Relaxed structures: Sr7H12Br2

In Sr7H12Br2, one Br atom in 4 (23-fold site) was replaced by Se or Te. All runs used one cell of 42 atoms, in which the atoms and the lattice relaxed.

Sr7H12Br2 (P-6), relaxed in r2SCAN:
{"group": "P-6", "cell": {"a": 10.047, "c": 4.004}, "sites": [["Br", "1d", "1/3", "2/3", 0.5], ["Br", "1e", "2/3", "1/3", 0], ["H", "3j", 0.0614, 0.6379, 0], ["H", "3j", 0.2746, 0.1209, 0], ["H", "3k", 0.1047, 0.8912, 0.5], ["H", "3k", 0.4396, 0.05, 0.5], ["Sr", "1a", 0, 0, 0], ["Sr", "3j", 0.1001, 0.4079, 0], ["Sr", "3k", 0.3929, 0.283, 0.5]]}

Se substituting for Br (23-fold site) in Sr7H12Br2 (P-6), 1 in 4, relaxed in r2SCAN:
{"group": "P-6", "cell": {"a": 10.007, "c": 8.05}, "sites": [["Br", "1f", "2/3", "1/3", 0.5], ["Br", "2h", "1/3", "2/3", 0.2493], ["H", "3j", 0.0648, 0.6457, 0], ["H", "3j", 0.2739, 0.1198, 0], ["H", "3k", 0.0607, 0.6383, 0.5], ["H", "3k", 0.2755, 0.1212, 0.5], ["H", "6l", 0.1041, 0.2127, 0.2502], ["H", "6l", 0.4393, 0.0469, 0.2526], ["Se", "1e", "2/3", "1/3", 0], ["Sr", "1a", 0, 0, 0], ["Sr", "1b", 0, 0, 0.5], ["Sr", "3j", 0.096, 0.4103, 0], ["Sr", "3k", 0.1013, 0.4089, 0.5], ["Sr", "6l", 0.3958, 0.2811, 0.2479]]}

Se substituting for Br (23-fold site) in Sr7H12Br2 (P-6), 1 in 4, relaxed in PBEsol:
{"group": "P-6", "cell": {"a": 9.831, "c": 7.973}, "sites": [["Br", "1f", "2/3", "1/3", 0.5], ["Br", "2h", "1/3", "2/3", 0.2489], ["H", "3j", 0.0653, 0.6485, 0], ["H", "3j", 0.2751, 0.122, 0], ["H", "3k", 0.061, 0.6398, 0.5], ["H", "3k", 0.2766, 0.1231, 0.5], ["H", "6l", 0.0978, 0.2118, 0.25], ["H", "6l", 0.4409, 0.0483, 0.2531], ["Se", "1e", "2/3", "1/3", 0], ["Sr", "1a", 0, 0, 0], ["Sr", "1b", 0, 0, 0.5], ["Sr", "3j", 0.0944, 0.4108, 0], ["Sr", "3k", 0.1007, 0.4093, 0.5], ["Sr", "6l", 0.3951, 0.2801, 0.2478]]}

Te substituting for Br (23-fold site) in Sr7H12Br2 (P-6), 1 in 4, spin-polarized, relaxed in r2SCAN:
{"group": "P-6", "cell": {"a": 10.041, "c": 8.122}, "sites": [["Br", "1f", "2/3", "1/3", 0.5], ["Br", "2h", "1/3", "2/3", 0.2495], ["H", "3j", 0.0655, 0.6459, 0], ["H", "3j", 0.2745, 0.1209, 0], ["H", "3k", 0.0635, 0.6407, 0.5], ["H", "3k", 0.2738, 0.1199, 0.5], ["H", "6l", 0.103, 0.2117, 0.2517], ["H", "6l", 0.4402, 0.0477, 0.2528], ["Sr", "1a", 0, 0, 0], ["Sr", "1b", 0, 0, 0.5], ["Sr", "3j", 0.0951, 0.4108, 0], ["Sr", "3k", 0.1003, 0.4096, 0.5], ["Sr", "6l", 0.3881, 0.2805, 0.2534], ["Te", "1e", "2/3", "1/3", 0]]}

Te substituting for Br (23-fold site) in Sr7H12Br2 (P-6), 1 in 4, spin-polarized, relaxed in PBEsol (doubtful):
{"group": "P-6", "cell": {"a": 9.85, "c": 8.049}, "sites": [["Br", "1f", "2/3", "1/3", 0.5], ["Br", "2h", "1/3", "2/3", 0.249], ["H", "3j", 0.0664, 0.6509, 0], ["H", "3j", 0.2761, 0.123, 0], ["H", "3k", 0.0637, 0.6429, 0.5], ["H", "3k", 0.275, 0.1214, 0.5], ["H", "6l", 0.095, 0.2103, 0.2515], ["H", "6l", 0.4425, 0.0492, 0.2538], ["Sr", "1a", 0, 0, 0], ["Sr", "1b", 0, 0, 0.5], ["Sr", "3j", 0.0923, 0.412, 0], ["Sr", "3k", 0.0995, 0.4104, 0.5], ["Sr", "6l", 0.3874, 0.2783, 0.2528], ["Te", "1e", "2/3", "1/3", 0]]}
